Relaxed structures: AlBNSb

In AlBNSb, every Al atom was replaced by Ga or In. Each began in the structure of AlBNSb, and the atoms and the lattice relaxed within its symmetry.

GaBNSb (P3m1), unstable to distortion according to a learned potential, relaxed in r2SCAN+rVV10 (VASP):
{"group": "P3m1", "cell": {"a": 3.259, "c": 20.073}, "sites": [["B", "1a", 0, 0, 0.0319], ["B", "1a", 0, 0, 0.2655], ["B", "1c", "2/3", "1/3", 0.4308], ["Ga", "1a", 0, 0, 0.6336], ["Ga", "1c", "2/3", "1/3", 0.1547], ["Ga", "1c", "2/3", "1/3", 0.9242], ["N", "1a", 0, 0, 0.1904], ["N", "1a", 0, 0, 0.9593], ["N", "1c", "2/3", "1/3", 0.0598], ["Sb", "1a", 0, 0, 0.4854], ["Sb", "1c", "2/3", "1/3", 0.3222], ["Sb", "1c", "2/3", "1/3", 0.7922]]}

GaBNSb (P3m1), unstable to distortion according to a learned potential, relaxed in rev-vdW-DF2 (VASP):
{"group": "P3m1", "cell": {"a": 3.273, "c": 20.139}, "sites": [["B", "1a", 0, 0, 0.0311], ["B", "1a", 0, 0, 0.2653], ["B", "1c", "2/3", "1/3", 0.4312], ["Ga", "1a", 0, 0, 0.6382], ["Ga", "1c", "2/3", "1/3", 0.1541], ["Ga", "1c", "2/3", "1/3", 0.9227], ["N", "1a", 0, 0, 0.1905], ["N", "1a", 0, 0, 0.9585], ["N", "1c", "2/3", "1/3", 0.0589], ["Sb", "1a", 0, 0, 0.487], ["Sb", "1c", "2/3", "1/3", 0.3224], ["Sb", "1c", "2/3", "1/3", 0.7902]]}

InBNSb (P3m1), unstable to distortion according to a learned potential, relaxed in r2SCAN+rVV10 (VASP):
{"group": "P3m1", "cell": {"a": 3.409, "c": 20.881}, "sites": [["B", "1a", 0, 0, 0.0303], ["B", "1a", 0, 0, 0.2727], ["B", "1c", "2/3", "1/3", 0.4311], ["In", "1a", 0, 0, 0.6273], ["In", "1c", "2/3", "1/3", 0.1575], ["In", "1c", "2/3", "1/3", 0.92], ["N", "1a", 0, 0, 0.202], ["N", "1a", 0, 0, 0.9623], ["N", "1c", "2/3", "1/3", 0.057], ["Sb", "1a", 0, 0, 0.4787], ["Sb", "1c", "2/3", "1/3", 0.3257], ["Sb", "1c", "2/3", "1/3", 0.7856]]}

InBNSb (P3m1), unstable to distortion according to a learned potential, relaxed in rev-vdW-DF2 (VASP):
{"group": "P3m1", "cell": {"a": 3.42, "c": 20.992}, "sites": [["B", "1a", 0, 0, 0.0299], ["B", "1a", 0, 0, 0.2726], ["B", "1c", "2/3", "1/3", 0.4314], ["In", "1a", 0, 0, 0.6294], ["In", "1c", "2/3", "1/3", 0.157], ["In", "1c", "2/3", "1/3", 0.9189], ["N", "1a", 0, 0, 0.2026], ["N", "1a", 0, 0, 0.9619], ["N", "1c", "2/3", "1/3", 0.0564], ["Sb", "1a", 0, 0, 0.4796], ["Sb", "1c", "2/3", "1/3", 0.3261], ["Sb", "1c", "2/3", "1/3", 0.784]]}

GaBNSb (P3m1), held on the lattice of AlBNSb, relaxed in r2SCAN+rVV10 (VASP):
{"group": "P3m1", "cell": {"a": 3.241, "c": 19.591}, "sites": [["B", "1a", 0, 0, 0.0297], ["B", "1a", 0, 0, 0.2669], ["B", "1c", "2/3", "1/3", 0.4349], ["Ga", "1a", 0, 0, 0.6394], ["Ga", "1c", "2/3", "1/3", 0.1543], ["Ga", "1c", "2/3", "1/3", 0.9201], ["N", "1a", 0, 0, 0.1902], ["N", "1a", 0, 0, 0.9554], ["N", "1c", "2/3", "1/3", 0.0575], ["Sb", "1a", 0, 0, 0.4907], ["Sb", "1c", "2/3", "1/3", 0.3247], ["Sb", "1c", "2/3", "1/3", 0.7861]]}

GaBNSb (P3m1), held on the lattice of AlBNSb, relaxed in rev-vdW-DF2 (VASP):
{"group": "P3m1", "cell": {"a": 3.251, "c": 19.725}, "sites": [["B", "1a", 0, 0, 0.0295], ["B", "1a", 0, 0, 0.2666], ["B", "1c", "2/3", "1/3", 0.4346], ["Ga", "1a", 0, 0, 0.6412], ["Ga", "1c", "2/3", "1/3", 0.1539], ["Ga", "1c", "2/3", "1/3", 0.9194], ["N", "1a", 0, 0, 0.1904], ["N", "1a", 0, 0, 0.9555], ["N", "1c", "2/3", "1/3", 0.0573], ["Sb", "1a", 0, 0, 0.4915], ["Sb", "1c", "2/3", "1/3", 0.3246], ["Sb", "1c", "2/3", "1/3", 0.7854]]}
